Relaxed structures: CmO2

In CmO2, one Cm atom in 8 was replaced by Y, In or Ta. All runs used one cell of 24 atoms, in which the atoms and the lattice relaxed.

CmO2 (Fm-3m), spin-polarized, relaxed in PBEsol:
{"group": "Fm-3m", "cell": {"a": 5.358}, "sites": [["Cm", "4a", 0, 0, 0], ["O", "8c", 0.25, 0.25, 0.25]]}

CmO2 (Fm-3m), spin-polarized, relaxed in LDA+U:
{"group": "Fm-3m", "cell": {"a": 5.384}, "sites": [["Cm", "4a", 0, 0, 0], ["O", "8c", 0.25, 0.25, 0.25]]}

CmO2 (Fm-3m), spin-polarized, relaxed in r2SCAN:
{"group": "Fm-3m", "cell": {"a": 5.42}, "sites": [["Cm", "4a", 0, 0, 0], ["O", "8c", 0.25, 0.25, 0.25]]}

CmO2 (Fm-3m), spin-polarized, relaxed in HSE06:
{"group": "Fm-3m", "cell": {"a": 5.385}, "sites": [["Cm", "4a", 0, 0, 0], ["O", "8c", 0.25, 0.25, 0.25]]}

Y substituting for Cm in CmO2 (Fm-3m), 1 in 8, spin-polarized, relaxed in PBEsol:
{"group": "Fm-3m", "cell": {"a": 10.682}, "sites": [["Cm", "4b", 0, 0, 0.5], ["Cm", "24d", 0, 0.25, 0.25], ["O", "32f", 0.1241, 0.1241, 0.3759], ["O", "32f", 0.1268, 0.1268, 0.1268], ["Y", "4a", 0, 0, 0]]}

Y substituting for Cm in CmO2 (Fm-3m), 1 in 8, spin-polarized, relaxed in LDA+U:
{"group": "Fm-3m", "cell": {"a": 10.725}, "sites": [["Cm", "4b", 0, 0, 0.5], ["Cm", "24d", 0, 0.25, 0.25], ["O", "32f", 0.1246, 0.1246, 0.3754], ["O", "32f", 0.1253, 0.1253, 0.1253], ["Y", "4a", 0, 0, 0]]}

Y substituting for Cm in CmO2 (Fm-3m), 1 in 8, spin-polarized, relaxed in r2SCAN:
{"group": "Fm-3m", "cell": {"a": 10.805}, "sites": [["Cm", "4b", 0, 0, 0.5], ["Cm", "24d", 0, 0.25, 0.25], ["O", "32f", 0.1242, 0.1242, 0.3758], ["O", "32f", 0.1264, 0.1264, 0.1264], ["Y", "4a", 0, 0, 0]]}

Y substituting for Cm in CmO2 (Fm-3m), 1 in 8, spin-polarized, relaxed in HSE06:
{"group": "Fm-3m", "cell": {"a": 10.722}, "sites": [["Cm", "4b", 0, 0, 0.5], ["Cm", "24d", 0, 0.25, 0.25], ["O", "32f", 0.1243, 0.1243, 0.3757], ["O", "32f", 0.1267, 0.1267, 0.1267], ["Y", "4a", 0, 0, 0]]}

In substituting for Cm in CmO2 (Fm-3m), 1 in 8, spin-polarized, relaxed in PBEsol:
{"group": "Fm-3m", "cell": {"a": 10.668}, "sites": [["Cm", "4b", 0, 0, 0.5], ["Cm", "24d", 0, 0.25, 0.25], ["In", "4a", 0, 0, 0], ["O", "32f", 0.1245, 0.1245, 0.1245], ["O", "32f", 0.1251, 0.1251, 0.3749]]}

In substituting for Cm in CmO2 (Fm-3m), 1 in 8, spin-polarized, relaxed in LDA+U:
{"group": "Fm-3m", "cell": {"a": 10.706}, "sites": [["Cm", "4b", 0, 0, 0.5], ["Cm", "24d", 0, 0.25, 0.25], ["In", "4a", 0, 0, 0], ["O", "32f", 0.1226, 0.1226, 0.1226], ["O", "32f", 0.1261, 0.1261, 0.3739]]}

In substituting for Cm in CmO2 (Fm-3m), 1 in 8, spin-polarized, relaxed in r2SCAN:
{"group": "Fm-3m", "cell": {"a": 10.774}, "sites": [["Cm", "4b", 0, 0, 0.5], ["Cm", "24d", 0, 0.25, 0.25], ["In", "4a", 0, 0, 0], ["O", "32f", 0.1237, 0.1237, 0.1237], ["O", "32f", 0.1257, 0.1257, 0.3743]]}

In substituting for Cm in CmO2 (Fm-3m), 1 in 8, spin-polarized, relaxed in HSE06:
{"group": "Fm-3m", "cell": {"a": 10.698}, "sites": [["Cm", "4b", 0, 0, 0.5], ["Cm", "24d", 0, 0.25, 0.25], ["In", "4a", 0, 0, 0], ["O", "32f", 0.1242, 0.1242, 0.1242], ["O", "32f", 0.1249, 0.1249, 0.3751]]}

Ta substituting for Cm in CmO2 (Fm-3m), 1 in 8, spin-polarized, relaxed in PBEsol:
{"group": "Fm-3m", "cell": {"a": 10.627}, "sites": [["Cm", "4b", 0, 0, 0.5], ["Cm", "24d", 0, 0.25, 0.25], ["O", "32f", 0.1161, 0.1161, 0.1161], ["O", "32f", 0.1276, 0.1276, 0.3724], ["Ta", "4a", 0, 0, 0]]}

Ta substituting for Cm in CmO2 (Fm-3m), 1 in 8, spin-polarized, relaxed in LDA+U:
{"group": "Fm-3m", "cell": {"a": 10.662}, "sites": [["Cm", "4b", 0, 0, 0.5], ["Cm", "24d", 0, 0.25, 0.25], ["O", "32f", 0.1145, 0.1145, 0.1145], ["O", "32f", 0.128, 0.128, 0.372], ["Ta", "4a", 0, 0, 0]]}

Ta substituting for Cm in CmO2 (Fm-3m), 1 in 8, spin-polarized, relaxed in r2SCAN:
{"group": "Fm-3m", "cell": {"a": 10.738}, "sites": [["Cm", "4b", 0, 0, 0.5], ["Cm", "24d", 0, 0.25, 0.25], ["O", "32f", 0.1153, 0.1153, 0.1153], ["O", "32f", 0.1279, 0.1279, 0.3721], ["Ta", "4a", 0, 0, 0]]}

Ta substituting for Cm in CmO2 (Fm-3m), 1 in 8, spin-polarized, relaxed in HSE06:
{"group": "Fm-3m", "cell": {"a": 10.666}, "sites": [["Cm", "4b", 0, 0, 0.5], ["Cm", "24d", 0, 0.25, 0.25], ["O", "32f", 0.1161, 0.1161, 0.1161], ["O", "32f", 0.1295, 0.1295, 0.3705], ["Ta", "4a", 0, 0, 0]]}
